Relaxed structures: W2Se3S

In a sheet of W2Se3S, every W atom was replaced by Mo or Ta. Each began in the structure of W2Se3S, and the atoms and the in-plane lattice relaxed within its symmetry.

A sheet of Ta2Se3S, relaxed in PBE (VASP):
6
Lattice="5.968 0 0 0 3.4384 0 0 0 16.4493" pbc="T T F"
Se 4.975 1.719 6.491
Se 2.003 0 6.588
Ta 4.05 0 8.237
Ta 0.933 1.719 8.248
S 4.96 1.719 9.758
Se 2.005 0 9.905
